Relaxed structures: LaBi2FeO6

In LaBi2FeO6, every Fe atom was replaced by Al, Sc, Ti or Ru. Each began in the structure of LaBi2FeO6, and the atoms and the lattice relaxed within its symmetry.

LaBi2AlO6 (R3), unstable to distortion according to a learned potential, relaxed in PBE (VASP):
{"group": "R3", "cell": {"a": 5.886, "c": 14.784}, "sites": [["Al", "3a", 0, 0, 0.7139], ["Bi", "3a", 0, 0, 0.0075], ["Bi", "3a", 0, 0, 0.5044], ["La", "3a", 0, 0, 0.2287], ["O", "9b", 0.0107, 0.5935, 0.4438], ["O", "9b", 0.0926, 0.399, 0.2894]]}

LaBi2AlO6 (R3), held on the lattice of LaBi2FeO6, relaxed in PBE (VASP):
{"group": "R3", "cell": {"a": 5.973, "c": 15.03}, "sites": [["Al", "3a", 0, 0, 0.7139], ["Bi", "3a", 0, 0, 0.0114], ["Bi", "3a", 0, 0, 0.5104], ["La", "3a", 0, 0, 0.2281], ["O", "9b", 0.0076, 0.5805, 0.4416], ["O", "9b", 0.1001, 0.397, 0.2884]]}
